Relaxed structures: Zr2Ti2Cr3N7

In Zr2Ti2Cr3N7, every Cr atom was replaced by Mo, Ru or W. Each began in the structure of Zr2Ti2Cr3N7, and the atoms and the lattice relaxed within its symmetry.

Zr2Ti2Cr3N7 (R3m), spin-polarized, relaxed in PBEsol:
{"group": "R3m", "cell": {"a": 3.045, "c": 50.398}, "sites": [["Cr", "3a", 0, 0, 0.004], ["Cr", "3a", 0, 0, 0.1397], ["Cr", "3a", 0, 0, 0.7172], ["N", "3a", 0, 0, 0.0714], ["N", "3a", 0, 0, 0.2079], ["N", "3a", 0, 0, 0.3609], ["N", "3a", 0, 0, 0.4947], ["N", "3a", 0, 0, 0.6509], ["N", "3a", 0, 0, 0.7848], ["N", "3a", 0, 0, 0.9299], ["Ti", "3a", 0, 0, 0.4279], ["Ti", "3a", 0, 0, 0.8514], ["Zr", "3a", 0, 0, 0.2904], ["Zr", "3a", 0, 0, 0.569]]}

Zr2Ti2Mo3N7 (R3m), unstable to distortion according to a learned potential, relaxed in r2SCAN:
{"group": "R3m", "cell": {"a": 3.091, "c": 53.046}, "sites": [["Mo", "3a", 0, 0, 0.282], ["Mo", "3a", 0, 0, 0.8582], ["Mo", "3a", 0, 0, 0.9988], ["N", "3a", 0, 0, 0.071], ["N", "3a", 0, 0, 0.2159], ["N", "3a", 0, 0, 0.3539], ["N", "3a", 0, 0, 0.5012], ["N", "3a", 0, 0, 0.6397], ["N", "3a", 0, 0, 0.791], ["N", "3a", 0, 0, 0.9258], ["Ti", "3a", 0, 0, 0.1465], ["Ti", "3a", 0, 0, 0.5725], ["Zr", "3a", 0, 0, 0.431], ["Zr", "3a", 0, 0, 0.7124]]}

Zr2Ti2W3N7 (R3m), unstable to distortion according to a learned potential, relaxed in r2SCAN:
{"group": "R3m", "cell": {"a": 3.088, "c": 53.235}, "sites": [["N", "3a", 0, 0, 0.0712], ["N", "3a", 0, 0, 0.2154], ["N", "3a", 0, 0, 0.3536], ["N", "3a", 0, 0, 0.5018], ["N", "3a", 0, 0, 0.6396], ["N", "3a", 0, 0, 0.7912], ["N", "3a", 0, 0, 0.9261], ["Ti", "3a", 0, 0, 0.1462], ["Ti", "3a", 0, 0, 0.5727], ["W", "3a", 0, 0, 0.2814], ["W", "3a", 0, 0, 0.8579], ["W", "3a", 0, 0, 0.9991], ["Zr", "3a", 0, 0, 0.4312], ["Zr", "3a", 0, 0, 0.7128]]}

Zr2Ti2W3N7 (R3m), held on the lattice of Zr2Ti2Cr3N7, relaxed in PBEsol:
{"group": "R3m", "cell": {"a": 3.045, "c": 50.397}, "sites": [["N", "3a", 0, 0, 0.0715], ["N", "3a", 0, 0, 0.2156], ["N", "3a", 0, 0, 0.3531], ["N", "3a", 0, 0, 0.502], ["N", "3a", 0, 0, 0.6396], ["N", "3a", 0, 0, 0.7912], ["N", "3a", 0, 0, 0.9263], ["Ti", "3a", 0, 0, 0.1462], ["Ti", "3a", 0, 0, 0.5716], ["W", "3a", 0, 0, 0.2823], ["W", "3a", 0, 0, 0.8584], ["W", "3a", 0, 0, 0.9981], ["Zr", "3a", 0, 0, 0.4313], ["Zr", "3a", 0, 0, 0.7127]]}

Zr2Ti2W3N7 (R3m), held on the lattice of Zr2Ti2Cr3N7, relaxed in r2SCAN:
{"group": "R3m", "cell": {"a": 3.065, "c": 51.588}, "sites": [["N", "3a", 0, 0, 0.0739], ["N", "3a", 0, 0, 0.2088], ["N", "3a", 0, 0, 0.3603], ["N", "3a", 0, 0, 0.4982], ["N", "3a", 0, 0, 0.6466], ["N", "3a", 0, 0, 0.7845], ["N", "3a", 0, 0, 0.9287], ["Ti", "3a", 0, 0, 0.4277], ["Ti", "3a", 0, 0, 0.8537], ["W", "3a", 0, 0, 0.0013], ["W", "3a", 0, 0, 0.1419], ["W", "3a", 0, 0, 0.7182], ["Zr", "3a", 0, 0, 0.2873], ["Zr", "3a", 0, 0, 0.5688]]}
